Relaxed structures: CaWO4

In CaWO4, one Ca atom in 4 was replaced by Zr, Hf or Ta. All runs used one cell of 24 atoms, in which the atoms and the lattice relaxed.

CaWO4 (C2/c), relaxed in SOGGA (VASP):
{"group": "C2/c", "cell": {"a": 7.385, "b": 11.221, "c": 5.223, "beta": 134.96}, "sites": [["Ca", "4e", 0, 0.375, 0.75], ["O", "8f", 0.1579, 0.2127, 0.1667], ["O", "8f", 0.2414, 0.0373, 0.6498], ["W", "4e", 0, 0.1248, 0.25]]}

Zr substituting for Ca in CaWO4 (C2/c), 1 in 4, spin-polarized, relaxed in r2SCAN (our DFT code):
24
Lattice="-2.7331 -2.6023 5.5122 2.7331 2.6023 5.5122 -5.0596 4.8002 0" pbc="T T T"
W -2.529 2.369 0.208
O -1.399 1.041 1.657
O -3.873 3.842 1.951
Zr -5.161 2.299 2.835
Ca 0.102 2.501 2.78
O -1.768 -1.378 3.549
O -3.495 1.176 3.549
O -1.666 3.761 3.701
O -3.191 6.042 3.701
O -0.798 1.095 4.548
O -4.394 3.553 4.608
Ca -2.562 2.387 5.46
W -0.001 0.031 5.72
O -1.198 4.048 6.529
O -3.658 5.754 6.529
O -4.108 0.954 6.557
O -6.214 3.644 6.557
O -1.131 1.359 7.17
O -3.717 3.359 7.463
W 0.102 2.501 7.989
W -5.161 2.299 8.079
O -1.732 1.305 10.06
O -3.196 3.647 10.12
Ca -5.028 4.813 10.972

Zr substituting for Ca in CaWO4 (C2/c), 1 in 4, spin-polarized, relaxed in PBEsol (our DFT code) (doubtful: it relaxed to a cell whose proportions differ from the given one's by over 8%):
24
Lattice="-2.6156 -2.5803 5.4275 2.6156 2.5803 5.4275 -5.0801 5.0097 0" pbc="T T T"
W -2.513 2.442 0.128
O -1.52 0.963 1.539
O -3.931 4.073 1.951
W -2.578 -0.038 2.74
Zr -5.118 2.467 2.778
O -1.713 -1.497 3.503
O -3.442 1.422 3.503
O -1.661 3.892 3.718
O -3.344 6.203 3.718
O -0.996 0.986 4.319
O -4.411 3.723 4.539
Ca -7.653 2.4 5.424
Ca -2.582 2.534 5.424
W -0.027 0.063 5.555
O -1.353 4.291 6.376
O -3.652 5.804 6.376
O -1.123 -1.068 6.506
O -4.033 0.993 6.506
O -1.02 1.542 6.967
O -3.689 3.442 7.379
Ca -2.578 -0.038 8.116
W -5.118 2.467 8.056
O -1.544 1.519 9.747
O -3.21 3.791 9.967

Zr substituting for Ca in CaWO4 (C2/c), 1 in 4, spin-polarized, relaxed in SOGGA (VASP) (doubtful):
24
Lattice="-2.7983 -2.6079 5.4533 2.7983 2.6079 5.4533 -4.9911 4.6119 0" pbc="T T T"
W -2.529 2.257 0.3
O -1.37 1.075 1.618
O -3.753 3.594 1.882
Ca 0.151 2.457 2.757
Zr -5.142 2.155 2.864
O -1.879 -1.352 3.537
O -3.414 1.05 3.537
O -1.608 3.649 3.667
O -3.081 5.876 3.667
O -0.691 1.101 4.509
O -4.383 3.385 4.533
Ca -2.53 2.277 5.369
W 0.034 0.049 5.753
O -4.117 0.934 6.47
O -6.167 3.376 6.47
O -1.171 3.852 6.533
O -3.517 5.673 6.533
O -1.125 1.231 7.072
O -3.734 3.324 7.335
W 0.151 2.457 7.776
W -5.142 2.155 7.928
O -1.804 1.205 9.963
O -3.104 3.533 9.986
Ca -4.957 4.64 10.822

Hf substituting for Ca in CaWO4 (C2/c), 1 in 4, spin-polarized, relaxed in r2SCAN (our DFT code):
24
Lattice="-2.6397 -2.5861 5.4742 2.6397 2.5861 5.4742 -5.0883 4.9818 0" pbc="T T T"
W -2.526 2.437 0.133
O -1.49 0.987 1.576
O -3.955 4.045 1.995
Hf -5.136 2.443 2.802
O -1.716 -1.481 3.516
O -3.468 1.386 3.516
O -1.679 3.873 3.724
O -3.314 6.186 3.724
O -0.942 1.027 4.403
O -4.426 3.692 4.584
Ca -7.689 2.373 5.461
Ca -2.584 2.514 5.461
W -0.018 0.053 5.607
O -1.331 4.277 6.433
O -3.662 5.782 6.433
O -1.116 -1.083 6.546
O -4.068 0.988 6.546
O -1.054 1.504 7.051
O -3.678 3.428 7.469
W -5.136 2.443 8.101
Ca -2.592 -0.048 8.191
W 0.048 2.539 8.174
O -1.602 1.464 9.877
O -3.207 3.781 10.059

Hf substituting for Ca in CaWO4 (C2/c), 1 in 4, spin-polarized, relaxed in PBEsol (our DFT code) (doubtful: it relaxed to a cell whose proportions differ from the given one's by over 8%):
24
Lattice="-2.6042 -2.5753 5.4164 2.6042 2.5753 5.4164 -5.0744 5.0166 0" pbc="T T T"
W -2.508 2.442 0.126
O -1.532 0.955 1.517
O -3.942 4.08 1.968
W -2.571 -0.033 2.753
Hf -5.108 2.475 2.768
O -1.7 -1.508 3.479
O -3.441 1.441 3.479
O -1.654 3.894 3.72
O -3.354 6.206 3.72
O -1.018 0.966 4.294
O -4.416 3.721 4.531
Ca -7.631 2.407 5.414
Ca -2.585 2.543 5.414
W -0.029 0.067 5.542
O -1.372 4.313 6.361
O -3.636 5.787 6.361
O -1.111 -1.069 6.503
O -4.03 1.002 6.503
O -1.005 1.553 6.934
O -3.67 3.445 7.385
W -5.108 2.475 8.048
Ca -2.571 -0.033 8.099
O -1.52 1.542 9.711
O -3.195 3.804 9.947

Hf substituting for Ca in CaWO4 (C2/c), 1 in 4, spin-polarized, relaxed in SOGGA (VASP):
24
Lattice="-2.5994 -2.5734 5.3928 2.5994 2.5734 5.3928 -5.0685 5.0165 0" pbc="T T T"
W -2.511 2.437 0.126
O -1.542 0.961 1.49
O -3.941 4.071 1.962
W -2.567 -0.033 2.754
Hf -5.101 2.476 2.758
O -1.695 -1.521 3.459
O -3.438 1.456 3.459
O -1.63 3.905 3.725
O -3.374 6.193 3.725
O -1.042 0.943 4.255
O -4.414 3.713 4.503
Ca -7.617 2.41 5.391
Ca -2.585 2.542 5.391
W -0.024 0.071 5.519
O -1.387 4.312 6.341
O -3.617 5.786 6.341
O -1.096 -1.082 6.489
O -4.038 1.017 6.489
O -0.992 1.547 6.883
O -3.662 3.454 7.354
W -5.101 2.476 8.014
Ca -2.567 -0.033 8.064
O -1.493 1.565 9.648
O -3.189 3.811 9.895

Ta substituting for Ca in CaWO4 (C2/c), 1 in 4, spin-polarized, relaxed in r2SCAN (our DFT code):
24
Lattice="-2.5821 -2.5697 5.4319 2.5821 2.5697 5.4319 -5.0389 5.014 0" pbc="T T T"
W -2.485 2.449 0.124
O -1.523 0.984 1.498
O -3.974 4.048 2.038
W -2.551 -0.031 2.759
Ta -5.07 2.476 2.779
O -1.634 -1.556 3.444
O -3.468 1.493 3.444
O -1.637 3.889 3.737
O -3.339 6.202 3.737
O -1.032 0.947 4.305
O -4.398 3.699 4.548
Ca -2.553 2.544 5.426
W -0.035 0.058 5.556
O -1.383 4.34 6.378
O -3.594 5.751 6.378
O -4.02 1.031 6.527
O -6.12 3.921 6.527
O -0.996 1.523 6.93
O -3.584 3.473 7.47
Ca -2.551 -0.031 8.119
W -5.07 2.476 8.067
O -1.488 1.56 9.736
O -3.16 3.822 9.98
Ca -5.005 4.977 10.858

Ta substituting for Ca in CaWO4 (C2/c), 1 in 4, spin-polarized, relaxed in PBEsol (our DFT code) (doubtful):
24
Lattice="-2.5595 -2.5579 5.3667 2.5595 2.5579 5.3667 -5.0268 5.0234 0" pbc="T T T"
W -2.494 2.437 0.102
O -1.557 0.965 1.445
O -3.973 4.067 2.01
W -2.536 -0.023 2.754
Ta -5.05 2.489 2.751
O -1.63 -1.551 3.404
O -3.443 1.504 3.404
O -1.585 3.93 3.738
O -3.396 6.163 3.738
O -1.083 0.905 4.204
O -4.376 3.684 4.476
Ca -7.543 2.427 5.369
Ca -2.557 2.55 5.369
W -0.019 0.075 5.468
O -1.416 4.348 6.328
O -3.564 5.745 6.328
O -4.038 1.052 6.475
O -6.061 3.925 6.475
O -0.957 1.546 6.812
O -3.567 3.468 7.377
Ca -2.536 -0.023 8.01
W -5.05 2.489 7.983
O -1.43 1.607 9.571
O -3.164 3.851 9.843

Ta substituting for Ca in CaWO4 (C2/c), 1 in 4, spin-polarized, relaxed in SOGGA (VASP) (doubtful):
24
Lattice="-2.5597 -2.5571 5.3382 2.5597 2.5571 5.3382 -5.0368 5.0313 0" pbc="T T T"
W -2.501 2.433 0.112
O -1.593 0.964 1.418
O -3.965 4.066 1.987
Ta -5.057 2.495 2.72
W -2.539 -0.021 2.773
O -1.628 -1.554 3.379
O -3.45 1.513 3.379
O -1.566 3.944 3.741
O -3.43 6.16 3.741
O -1.109 0.879 4.159
O -4.386 3.686 4.443
Ca -7.549 2.438 5.339
Ca -2.566 2.552 5.339
W -0.017 0.083 5.45
O -1.445 4.348 6.299
O -3.551 5.756 6.299
O -4.04 1.062 6.456
O -6.075 3.928 6.456
O -0.925 1.552 6.756
O -3.59 3.481 7.325
Ca -2.539 -0.021 7.972
W -5.057 2.495 7.955
O -1.41 1.637 9.497
O -3.169 3.861 9.781
